Relaxed structures: SbGa2BN4

In SbGa2BN4 at 5 GPa, every Ga atom was replaced by Al or Sc. Each began in the structure of SbGa2BN4, and the atoms and the lattice relaxed at 5 GPa within its symmetry.

SbAl2BN4 (Cm), at 5 GPa, relaxed in PBEsol:
{"group": "Cm", "cell": {"a": 11.235, "b": 2.936, "c": 5.372, "beta": 112.92}, "sites": [["Al", "2a", 0.2432, 0.5, 0.4099], ["Al", "2a", 0.4952, 0, 0.8271], ["B", "2a", 0.0055, 0, 0.3579], ["N", "2a", 0.1527, 0, 0.4689], ["N", "2a", 0.1778, 0.5, 0.0268], ["N", "2a", 0.4399, 0.5, 0.576], ["N", "2a", 0.4646, 0, 0.1881], ["Sb", "2a", 0.2711, 0, 0.8951]]}

SbSc2BN4 (Cm), at 5 GPa, relaxed in PBEsol:
{"group": "Cm", "cell": {"a": 11.709, "b": 3.059, "c": 5.272, "beta": 104.93}, "sites": [["B", "2a", 0.0086, 0, 0.6539], ["N", "2a", 0.0274, 0.5, 0.8335], ["N", "2a", 0.087, 0, 0.4633], ["N", "2a", 0.2932, 0, 0.9533], ["N", "2a", 0.3846, 0.5, 0.4788], ["Sb", "2a", 0.1973, 0.5, 0.0575], ["Sc", "2a", 0.2751, 0, 0.5506], ["Sc", "2a", 0.4768, 0, 0.259]]}
